Crystal record: Ca6VO8 (Fm-3m)

The starting structure is a calculated one from the Alexandria database (agm006047196).

Structure relaxed by PBEsol in our DFT code. Relaxed separately: the machine-learned potential PET-OMat-S.

Computing times, on virtual CPUs of a shared AMD EPYC server
Method | k-points | One run
PBEsol (our DFT code) | 6×6×6 | 48 s on 1 CPU
SCAN+rVV10 (VASP) | 6×6×6 | not given
r2SCAN (VASP) | 6×6×6 | not given
HSE06 (VASP) | 4×4×4 | not given
PET-OMat-S | n/a | under 1 s on 1 CPU
PBEsol+DMFT (w2dynamics) | 6×6×6 | not given
One run is the wall time to compute the 15-atom cell from scratch, at fixed geometry with those k-points, plus any analysis of its bands, orbitals and charges, which differs between methods. DMFT's k-points and times are for primitive cells, which can have fewer atoms, and one run covers its bands and all the iterations of its loop.

PBEsol often misses the gap of magnetic compounds like this one. The density of states is a broadened average over interpolated bands, and can be 20% or more from the value at the Fermi level itself. The spins were started parallel, and another order may lie lower.

Formation energy (eV/atom): PBEsol gives −2.931
Spin moment per atom (μB): PBEsol gives 0.07
Volume per atom (Å³): PBEsol gives 13.55, PET-OMat-S gives 14.25
Density of states within 0.4 eV of E_F (states/eV per atom): PBEsol gives 0.27

It has no band gap in PBEsol, and the states at the Fermi level are mainly V d. The hybrid HSE06 in our DFT code has no result, as its electronic state failed the program's own checks. Dynamical mean-field theory (PBEsol+DMFT in w2dynamics; U = 5.8 eV and J = 0.64 eV on V d; a static U of 8 eV on O p) describes the paramagnet at 600 K. Such results depend on U and J, and a gap is typically 0.6 eV off. The paramagnet is an insulator, whose states are 77% V d just below the gap and 83% just above. It has a gap of about 0.7 eV and unscreened d moments of up to 1.0 μB.

At 0 K, PET-OMat-S finds it unstable, with imaginary vibration at the zone centre (down to 226i cm⁻¹).

The crystal is cubic (Fm-3m). Its primitive cell in POSCAR format:
Ca6VO8
1.0
0 4.6663 4.6663
4.6663 0 4.6663
4.6663 4.6663 0
O Ca V
8 6 1
Direct
0.25 0.25 0.25
0.75 0.75 0.75
0.7878 0.2122 0.2122
0.2122 0.7878 0.7878
0.2122 0.7878 0.2122
0.7878 0.2122 0.7878
0.2122 0.2122 0.7878
0.7878 0.7878 0.2122
0.5 0 0
0.5 0 0.5
0 0.5 0.5
0 0.5 0
0.5 0.5 0
0 0 0.5
0 0 0